Relaxed structures: Sr4SnTe5

In Sr4SnTe5, every Sn atom was replaced by Ge or Pb. Each began in the structure of Sr4SnTe5, and the atoms and the lattice relaxed within its symmetry.

Sr4SnTe5 (I4/mmm), relaxed in r2SCAN+SOC:
{"group": "I4/mmm", "cell": {"a": 4.697, "c": 33.326}, "sites": [["Sn", "2a", 0, 0, 0], ["Sr", "4e", 0, 0, 0.1994], ["Sr", "4e", 0, 0, 0.4012], ["Te", "2b", 0, 0, 0.5], ["Te", "4e", 0, 0, 0.0979], ["Te", "4e", 0, 0, 0.3002]]}

Sr4GeTe5 (I4/mmm), unstable to distortion according to a learned potential, relaxed in PBEsol:
{"group": "I4/mmm", "cell": {"a": 4.59, "c": 32.485}, "sites": [["Ge", "2a", 0, 0, 0], ["Sr", "4e", 0, 0, 0.1981], ["Sr", "4e", 0, 0, 0.4018], ["Te", "2b", 0, 0, 0.5], ["Te", "4e", 0, 0, 0.0945], ["Te", "4e", 0, 0, 0.3001]]}

Sr4GeTe5 (I4/mmm), unstable to distortion according to a learned potential, relaxed in r2SCAN+SOC:
{"group": "I4/mmm", "cell": {"a": 4.66, "c": 32.977}, "sites": [["Ge", "2a", 0, 0, 0], ["Sr", "4e", 0, 0, 0.1982], ["Sr", "4e", 0, 0, 0.4021], ["Te", "2b", 0, 0, 0.5], ["Te", "4e", 0, 0, 0.0948], ["Te", "4e", 0, 0, 0.3004]]}

Sr4PbTe5 (I4/mmm), relaxed in r2SCAN+SOC:
{"group": "I4/mmm", "cell": {"a": 4.715, "c": 33.441}, "sites": [["Pb", "2a", 0, 0, 0], ["Sr", "4e", 0, 0, 0.1998], ["Sr", "4e", 0, 0, 0.4008], ["Te", "2b", 0, 0, 0.5], ["Te", "4e", 0, 0, 0.099], ["Te", "4e", 0, 0, 0.3002]]}

Sr4GeTe5 (I4/mmm), held on the lattice of Sr4SnTe5, relaxed in r2SCAN:
{"group": "I4/mmm", "cell": {"a": 4.697, "c": 33.321}, "sites": [["Ge", "2a", 0, 0, 0], ["Sr", "4e", 0, 0, 0.1983], ["Sr", "4e", 0, 0, 0.4024], ["Te", "2b", 0, 0, 0.5], ["Te", "4e", 0, 0, 0.0946], ["Te", "4e", 0, 0, 0.3005]]}

Sr4GeTe5 (I4/mmm), held on the lattice of Sr4SnTe5, relaxed in PBEsol:
{"group": "I4/mmm", "cell": {"a": 4.628, "c": 32.837}, "sites": [["Ge", "2a", 0, 0, 0], ["Sr", "4e", 0, 0, 0.1981], ["Sr", "4e", 0, 0, 0.4021], ["Te", "2b", 0, 0, 0.5], ["Te", "4e", 0, 0, 0.0944], ["Te", "4e", 0, 0, 0.3003]]}

Sr4GeTe5 (I4/mmm), held on the lattice of Sr4SnTe5, relaxed in r2SCAN+SOC:
{"group": "I4/mmm", "cell": {"a": 4.697, "c": 33.325}, "sites": [["Ge", "2a", 0, 0, 0], ["Sr", "4e", 0, 0, 0.1983], ["Sr", "4e", 0, 0, 0.4024], ["Te", "2b", 0, 0, 0.5], ["Te", "4e", 0, 0, 0.0947], ["Te", "4e", 0, 0, 0.3005]]}
